Relaxed structures: HfZr2O

Hydrostatic pressure was applied to HfZr2O. The atoms and the lattice relaxed at each pressure.

HfZr2O (C2), relaxed in PBEsol (VASP):
{"group": "C2", "cell": {"a": 5.544, "b": 9.661, "c": 5.13, "beta": 90.59}, "sites": [["Hf", "4c", 0.1701, 0.1702, 0.7504], ["O", "2a", 0, 0.6659, 0], ["O", "2b", 0, 0.3306, 0.5], ["Zr", "4c", 0.1646, 0.5009, 0.7477], ["Zr", "4c", 0.1713, 0.8306, 0.7518]]}

HfZr2O (C2), at 3 GPa, relaxed in r2SCAN (VASP):
{"group": "C2", "cell": {"a": 5.561, "b": 9.705, "c": 5.13, "beta": 90.7}, "sites": [["Hf", "4c", 0.1701, 0.1702, 0.7502], ["O", "2a", 0, 0.6658, 0], ["O", "2b", 0, 0.3301, 0.5], ["Zr", "4c", 0.1653, 0.501, 0.7477], ["Zr", "4c", 0.1713, 0.8308, 0.752]]}

HfZr2O (C2), at 3 GPa, relaxed in PBEsol (VASP):
{"group": "C2", "cell": {"a": 5.509, "b": 9.598, "c": 5.097, "beta": 90.59}, "sites": [["Hf", "4c", 0.1697, 0.1698, 0.2504], ["O", "2a", 0, 0.3306, 0], ["O", "2b", 0, 0.6659, 0.5], ["Zr", "4c", 0.1654, 0.5009, 0.2477], ["Zr", "4c", 0.1708, 0.8311, 0.2518]]}

HfZr2O (C2), at 6 GPa, relaxed in r2SCAN (VASP):
{"group": "C2", "cell": {"a": 5.526, "b": 9.646, "c": 5.098, "beta": 90.7}, "sites": [["Hf", "4c", 0.1698, 0.1699, 0.2501], ["O", "2a", 0, 0.3302, 0], ["O", "2b", 0, 0.6658, 0.5], ["Zr", "4c", 0.166, 0.501, 0.2477], ["Zr", "4c", 0.171, 0.8311, 0.2521]]}

HfZr2O (C2), at 6 GPa, relaxed in PBEsol (VASP):
{"group": "C2", "cell": {"a": 5.476, "b": 9.539, "c": 5.068, "beta": 90.58}, "sites": [["Hf", "4c", 0.1694, 0.1694, 0.7504], ["O", "2a", 0, 0.6659, 0], ["O", "2b", 0, 0.3307, 0.5], ["Zr", "4c", 0.166, 0.5009, 0.7477], ["Zr", "4c", 0.1705, 0.8314, 0.7518]]}

HfZr2O (C2), at 9 GPa, relaxed in r2SCAN (VASP):
{"group": "C2", "cell": {"a": 5.495, "b": 9.591, "c": 5.07, "beta": 90.7}, "sites": [["Hf", "4c", 0.1695, 0.1695, 0.7501], ["O", "2a", 0, 0.6658, 0], ["O", "2b", 0, 0.3303, 0.5], ["Zr", "4c", 0.1666, 0.501, 0.7477], ["Zr", "4c", 0.1707, 0.8315, 0.7522]]}

HfZr2O (C2), at 9 GPa, relaxed in PBEsol (VASP):
{"group": "C2", "cell": {"a": 5.445, "b": 9.485, "c": 5.04, "beta": 90.58}, "sites": [["Hf", "4c", 0.1691, 0.169, 0.2503], ["O", "2a", 0, 0.3308, 0], ["O", "2b", 0, 0.6659, 0.5], ["Zr", "4c", 0.1666, 0.5009, 0.2478], ["Zr", "4c", 0.1702, 0.8318, 0.2518]]}

HfZr2O (C2), at 12 GPa, relaxed in r2SCAN (VASP):
{"group": "C2", "cell": {"a": 5.466, "b": 9.539, "c": 5.044, "beta": 90.69}, "sites": [["Hf", "4c", 0.1693, 0.1692, 0.2501], ["O", "2a", 0, 0.3304, 0], ["O", "2b", 0, 0.6657, 0.5], ["Zr", "4c", 0.1671, 0.501, 0.2477], ["Zr", "4c", 0.1704, 0.8318, 0.2522]]}

HfZr2O (C2), at 12 GPa, relaxed in PBEsol (VASP):
{"group": "C2", "cell": {"a": 5.416, "b": 9.434, "c": 5.015, "beta": 90.58}, "sites": [["Hf", "4c", 0.1689, 0.1687, 0.2503], ["O", "2a", 0, 0.3308, 0], ["O", "2b", 0, 0.6659, 0.5], ["Zr", "4c", 0.1672, 0.5008, 0.2478], ["Zr", "4c", 0.1699, 0.8321, 0.2519]]}
